Relaxed structures: Y5Ag

In Y5Ag, a fraction x of the Ag atoms was replaced by Cd. Every composition used one cell of 12 atoms with 2 of these sites, and the atoms and the lattice relaxed.

Y5Ag (P4/mmm), relaxed in PBEsol (our DFT code):
{"group": "P4/mmm", "cell": {"a": 3.516, "c": 13.796}, "sites": [["Ag", "1d", 0.5, 0.5, 0.5], ["Y", "1a", 0, 0, 0], ["Y", "2g", 0, 0, 0.3657], ["Y", "2h", 0.5, 0.5, 0.1799]]}

Y5Ag (P4/mmm), relaxed in vdW-DF3-opt1 (Quantum ESPRESSO):
{"group": "P4/mmm", "cell": {"a": 3.514, "c": 13.776}, "sites": [["Ag", "1d", 0.5, 0.5, 0.5], ["Y", "1a", 0, 0, 0], ["Y", "2g", 0, 0, 0.3648], ["Y", "2h", 0.5, 0.5, 0.1799]]}

Y5Ag (P4/mmm), relaxed in r2SCAN+SOC (our DFT code):
{"group": "P4/mmm", "cell": {"a": 3.575, "c": 14.234}, "sites": [["Ag", "1d", 0.5, 0.5, 0.5], ["Y", "1a", 0, 0, 0], ["Y", "2g", 0, 0, 0.3696], ["Y", "2h", 0.5, 0.5, 0.1813]]}

Y5Ag (P4/mmm), relaxed in HSE06 (our DFT code):
{"group": "P4/mmm", "cell": {"a": 3.589, "c": 14.381}, "sites": [["Ag", "1d", 0.5, 0.5, 0.5], ["Y", "1a", 0, 0, 0], ["Y", "2g", 0, 0, 0.3705], ["Y", "2h", 0.5, 0.5, 0.1803]]}

Y5Ag (P4/mmm), relaxed in HSEsol (our DFT code):
{"group": "P4/mmm", "cell": {"a": 3.544, "c": 14.149}, "sites": [["Ag", "1d", 0.5, 0.5, 0.5], ["Y", "1a", 0, 0, 0], ["Y", "2g", 0, 0, 0.3697], ["Y", "2h", 0.5, 0.5, 0.1796]]}

Y10CdAg (I4/mmm), relaxed in PBEsol (our DFT code):
{"group": "I4/mmm", "cell": {"a": 5.001, "c": 27.559}, "sites": [["Ag", "2a", 0, 0, 0], ["Cd", "2b", 0, 0, 0.5], ["Y", "4d", 0, 0.5, 0.25], ["Y", "4e", 0, 0, 0.1611], ["Y", "4e", 0, 0, 0.3399], ["Y", "8g", 0, 0.5, 0.0695]]}

Y10CdAg (I4/mmm), relaxed in vdW-DF3-opt1 (Quantum ESPRESSO):
{"group": "I4/mmm", "cell": {"a": 4.994, "c": 27.523}, "sites": [["Ag", "2a", 0, 0, 0], ["Cd", "2b", 0, 0, 0.5], ["Y", "4d", 0, 0.5, 0.25], ["Y", "4e", 0, 0, 0.1611], ["Y", "4e", 0, 0, 0.3398], ["Y", "8g", 0, 0.5, 0.07]]}

Y10CdAg (I4/mmm), relaxed in r2SCAN+SOC (our DFT code):
{"group": "I4/mmm", "cell": {"a": 5.1, "c": 28.307}, "sites": [["Ag", "2a", 0, 0, 0], ["Cd", "2b", 0, 0, 0.5], ["Y", "4d", 0, 0.5, 0.25], ["Y", "4e", 0, 0, 0.1606], ["Y", "4e", 0, 0, 0.3404], ["Y", "8g", 0, 0.5, 0.0675]]}

Y10CdAg (I4/mmm), relaxed in HSE06 (our DFT code):
{"group": "I4/mmm", "cell": {"a": 5.117, "c": 28.577}, "sites": [["Ag", "2a", 0, 0, 0], ["Cd", "2b", 0, 0, 0.5], ["Y", "4d", 0, 0.5, 0.25], ["Y", "4e", 0, 0, 0.1613], ["Y", "4e", 0, 0, 0.3397], ["Y", "8g", 0, 0.5, 0.0672]]}

Y10CdAg (I4/mmm), relaxed in HSEsol (our DFT code):
{"group": "I4/mmm", "cell": {"a": 5.056, "c": 28.06}, "sites": [["Ag", "2a", 0, 0, 0], ["Cd", "2b", 0, 0, 0.5], ["Y", "4d", 0, 0.5, 0.25], ["Y", "4e", 0, 0, 0.1614], ["Y", "4e", 0, 0, 0.3396], ["Y", "8g", 0, 0.5, 0.0677]]}

Y10CdAg (I4/mmm), relaxed in LDA (SIESTA):
{"group": "I4/mmm", "cell": {"a": 4.923, "c": 27.156}, "sites": [["Ag", "2a", 0, 0, 0], ["Cd", "2b", 0, 0, 0.5], ["Y", "4d", 0, 0.5, 0.25], ["Y", "4e", 0, 0, 0.1609], ["Y", "4e", 0, 0, 0.3399], ["Y", "8g", 0, 0.5, 0.0699]]}

Y5Cd (P4/mmm), relaxed in r2SCAN (our DFT code):
{"group": "P4/mmm", "cell": {"a": 3.625, "c": 14.183}, "sites": [["Cd", "1d", 0.5, 0.5, 0.5], ["Y", "1a", 0, 0, 0], ["Y", "2g", 0, 0, 0.3601], ["Y", "2h", 0.5, 0.5, 0.1779]]}

Y5Cd (P4/mmm), relaxed in PBEsol (our DFT code):
{"group": "P4/mmm", "cell": {"a": 3.541, "c": 13.907}, "sites": [["Cd", "1d", 0.5, 0.5, 0.5], ["Y", "1a", 0, 0, 0], ["Y", "2g", 0, 0, 0.3559], ["Y", "2h", 0.5, 0.5, 0.1775]]}

Y5Cd (P4/mmm), relaxed in r2SCAN+SOC (our DFT code):
{"group": "P4/mmm", "cell": {"a": 3.626, "c": 14.181}, "sites": [["Cd", "1d", 0.5, 0.5, 0.5], ["Y", "1a", 0, 0, 0], ["Y", "2g", 0, 0, 0.3604], ["Y", "2h", 0.5, 0.5, 0.1781]]}

Y5Cd (P4/mmm), relaxed in LDA (SIESTA):
{"group": "P4/mmm", "cell": {"a": 3.491, "c": 13.654}, "sites": [["Cd", "1d", 0.5, 0.5, 0.5], ["Y", "1a", 0, 0, 0], ["Y", "2g", 0, 0, 0.356], ["Y", "2h", 0.5, 0.5, 0.178]]}
